Relaxed structures: MoO3

In a sheet of MoO3, every O atom was replaced by S or Se. Each began in the structure of MoO3, and the atoms and the in-plane lattice relaxed within its symmetry.

A sheet of MoS3, relaxed in PBE (Quantum ESPRESSO) (doubtful):
8
Lattice="0 4.4336 0 -6.8643 0 0 0 0 20.9167" pbc="T T F"
S -0.085 1.108 6.949
S -2.908 1.108 8.926
Mo -0.796 1.108 8.953
S -0.03 3.325 9.566
S -6.834 1.108 11.35
Mo -6.069 3.325 11.964
S -3.956 3.325 11.991
S -6.779 3.325 13.967
